Relaxed structures: Ti3NiS6

The amount of Pt in Ti3NiS6 was varied, by putting it in place of one Ti atom (site 2 of 2) in cells of 40 and 20 atoms. In each cell the atoms and the lattice relaxed.

Pt substituting for Ti (site 2 of 2) in Ti3NiS6 (R-3), 8.33% Pt, relaxed in r2SCAN (VASP):
{"group": "R-3", "cell": {"a": 11.801, "c": 16.939}, "sites": [["Ni", "3b", 0, 0, 0.5], ["Ni", "9d", 0, 0.5, 0.5], ["Pt", "3a", 0, 0, 0], ["S", "18f", 0.0015, 0.1698, 0.7514], ["S", "18f", 0.0017, 0.6703, 0.7516], ["S", "18f", 0.0019, 0.1647, 0.4181], ["S", "18f", 0.0042, 0.8344, 0.9159], ["Ti", "6c", 0, 0, 0.3289], ["Ti", "9e", 0, 0.5, 0], ["Ti", "18f", 0.0026, 0.4996, 0.3292]]}

Pt substituting for Ti (site 2 of 2) in Ti3NiS6 (R-3), 8.33% Pt, relaxed in PBEsol (VASP):
{"group": "R-3", "cell": {"a": 11.564, "c": 16.721}, "sites": [["Ni", "3b", 0, 0, 0.5], ["Ni", "9d", 0, 0.5, 0.5], ["Pt", "3a", 0, 0, 0], ["S", "18f", 0, 0.6679, 0.7539], ["S", "18f", 0.0005, 0.8327, 0.2464], ["S", "18f", 0.001, 0.8328, 0.9135], ["S", "18f", 0.0014, 0.1664, 0.4205], ["Ti", "6c", 0, 0, 0.3304], ["Ti", "9e", 0, 0.5, 0], ["Ti", "18f", 0.0032, 0.5006, 0.3311]]}

Pt substituting for Ti (site 2 of 2) in Ti3NiS6 (R-3), 16.7% Pt, relaxed in r2SCAN (VASP):
20
Lattice="-5.8964 -0.0027 0.0096 -2.9505 -5.1311 0.001 -0.017 3.4282 11.3318" pbc="T T T"
Pt -3.083 -5.1 0.02
Ti -5.769 -3.425 0.044
Ti -2.816 -1.657 0.004
S -7.937 -3.377 1.433
S -4.903 -1.652 1.413
S -2.041 -0.011 1.544
Ni -2.978 -1.704 2.867
S -3.96 -3.384 4.252
S -6.941 -1.738 4.261
S -3.93 -0.029 4.264
Ti -5.924 -0.008 5.604
Ti -2.974 1.705 5.689
Ti -2.976 -1.718 5.773
S -4.979 -1.7 7.125
S -1.957 0.007 7.115
S -4.942 1.662 7.117
Ni -5.934 -0.024 8.516
S -4.001 0.039 9.869
S -0.98 1.685 9.875
S -6.945 -1.63 9.997

Pt substituting for Ti (site 2 of 2) in Ti3NiS6 (R-3), 16.7% Pt, relaxed in PBEsol (VASP):
20
Lattice="-5.7826 -0.003 0.0074 -2.8939 -5.0366 -0.0015 -0.0126 3.3683 11.1915" pbc="T T T"
Pt -3.078 -5.002 0.017
Ti -5.626 -3.356 0.025
Ti -2.729 -1.608 0.02
S -7.77 -3.33 1.437
S -4.83 -1.62 1.42
S -2.022 0.031 1.583
Ni -2.914 -1.685 2.844
S -3.883 -3.349 4.159
S -6.777 -1.708 4.166
S -3.865 -0.016 4.175
Ti -5.802 -0.012 5.565
Ti -2.909 1.668 5.617
Ti -2.911 -1.69 5.666
S -4.864 -1.691 7.072
S -1.938 -0.006 7.059
S -4.835 1.648 7.063
Ni -5.824 -0.031 8.398
S -3.893 0.072 9.694
S -0.983 1.666 9.695
S -6.828 -1.61 9.863
